Relaxed structures: Ga4AlAsSb4

One point defect at a time was put into Ga4AlAsSb4: Ga vacancy (site 1 of 4); Al-on-Sb antisite (site 1 of 4). The perfect cell has 30 atoms. Its lattice was held, and the atoms relaxed.

A neutral Ga vacancy (site 1 of 4) in Ga4AlAsSb4 (Imm2), 30-atom cell, relaxed in r2SCAN:
29
Lattice="4.2855 -4.2835 0 4.2855 8.5671 0 -2.1427 2.1418 15.0959" pbc="T T T"
Ga 4.374 -0.022 0.21
Ga 8.482 4.306 0.21
As 4.31 2.123 1.401
As 4.261 6.444 1.401
As 4.285 -2.142 1.542
Ga 6.428 2.142 2.735
Ga 2.218 2.117 2.776
Ga 6.353 6.45 2.776
Sb 2.143 0 4.403
Sb 2.16 4.274 4.36
Sb 6.41 4.293 4.36
Ga 4.309 -0.006 5.914
Ga 4.285 4.284 5.932
Ga 4.262 8.573 5.914
Sb 0 2.142 7.496
Sb 4.294 2.129 7.5
Sb 4.277 6.438 7.5
Ga 2.141 -2.12 9.055
Ga 2.144 2.12 9.055
Ga 2.143 6.425 9.079
Sb 2.143 0 10.65
Sb 2.162 4.257 10.612
Sb 2.123 8.593 10.612
Al 0.037 4.325 12.222
Al 4.248 8.526 12.222
Al 4.285 4.284 12.263
Sb 0 2.142 13.736
Sb 4.533 2.142 13.839
Sb 4.038 6.425 13.839

A neutral Ga vacancy (site 1 of 4) in Ga4AlAsSb4 (Imm2), 30-atom cell, relaxed in PBEsol:
29
Lattice="4.2743 -4.2726 0 4.2743 8.5451 0 -2.1371 2.1363 15.0293" pbc="T T T"
Ga 4.38 -0.017 0.198
Ga 8.443 4.29 0.198
As 4.305 2.169 1.331
As 4.243 6.376 1.331
As 4.274 -2.136 1.527
Ga 2.228 2.111 2.738
Ga 6.411 2.136 2.691
Ga 6.32 6.434 2.738
Sb 2.155 4.268 4.318
Sb 6.393 4.277 4.318
Sb 2.137 0 4.364
Ga 4.299 -0.007 5.876
Ga 4.274 4.273 5.9
Ga 4.249 8.552 5.876
Sb 0 2.136 7.461
Sb 4.284 2.12 7.469
Sb 4.265 6.426 7.469
Ga 2.138 -2.107 9.023
Ga 2.136 2.107 9.023
Ga 2.137 6.409 9.056
Sb 2.137 0 10.632
Sb 2.169 4.239 10.582
Sb 2.106 8.579 10.582
Al 0.05 4.342 12.191
Al 4.224 8.476 12.191
Al 4.274 4.273 12.256
Sb 0 2.136 13.675
Sb 0.37 6.414 13.853
Sb 3.904 6.403 13.853

A neutral Al-on-Sb antisite (site 1 of 4) in Ga4AlAsSb4 (Imm2), 30-atom cell, spin-polarized, relaxed in r2SCAN:
30
Lattice="4.2855 -4.2835 0 4.2855 8.5671 0 -2.1427 2.1418 15.0959" pbc="T T T"
Ga 4.404 0.006 0.147
Ga 4.167 4.277 0.147
Ga 0 0 0.189
As 4.277 -2.142 1.516
As 4.285 2.142 1.52
As 4.294 6.425 1.516
Ga 2.14 2.136 2.847
Ga 6.43 2.148 2.847
Ga 2.143 -2.142 2.86
Sb 2.147 0.001 4.407
Sb 2.143 4.284 4.393
Sb 6.424 4.282 4.407
Ga 0 0 5.941
Ga 4.292 0.007 5.943
Ga 4.279 4.277 5.943
Sb 0.002 2.144 7.49
Sb 4.285 2.142 7.502
Sb 4.283 6.423 7.49
Ga 2.143 -2.142 9.033
Ga 2.136 2.135 9.044
Ga 2.149 6.432 9.044
Sb 2.141 -0.005 10.602
Sb 2.143 4.284 10.593
Sb 2.144 8.572 10.602
Al 0 0 12.183
Al 4.284 4.206 12.169
Al 0.002 4.361 12.169
Sb 0.029 2.179 13.745
Sb 4.256 6.388 13.745
Al 4.285 2.142 13.765

A neutral Al-on-Sb antisite (site 1 of 4) in Ga4AlAsSb4 (Imm2), 30-atom cell, spin-polarized, relaxed in PBEsol:
30
Lattice="4.2743 -4.2726 0 4.2743 8.5451 0 -2.1371 2.1363 15.0293" pbc="T T T"
Ga 0 0 0.188
Ga 4.392 0.004 0.15
Ga 4.156 4.268 0.15
As 4.264 -2.135 1.508
As 4.274 2.136 1.509
As 4.285 6.408 1.508
Ga 2.137 -2.136 2.846
Ga 2.134 2.13 2.828
Ga 6.414 2.143 2.828
Sb 2.142 0.003 4.385
Sb 2.137 4.273 4.368
Sb 6.406 4.27 4.385
Ga 0 0 5.912
Ga 4.283 0.009 5.913
Ga 4.265 4.264 5.913
Sb 0.003 2.14 7.453
Sb 4.274 2.136 7.47
Sb 4.271 6.405 7.453
Ga 2.137 -2.136 8.988
Ga 2.13 2.128 9.005
Ga 2.144 6.417 9.005
Sb 2.137 4.273 10.547
Sb 2.135 -0.008 10.555
Sb 2.139 8.553 10.555
Al 0 0 12.135
Al 4.274 4.191 12.12
Al 0.001 4.355 12.12
Al 4.274 2.136 13.713
Sb 0.032 2.177 13.692
Sb 4.242 6.368 13.692
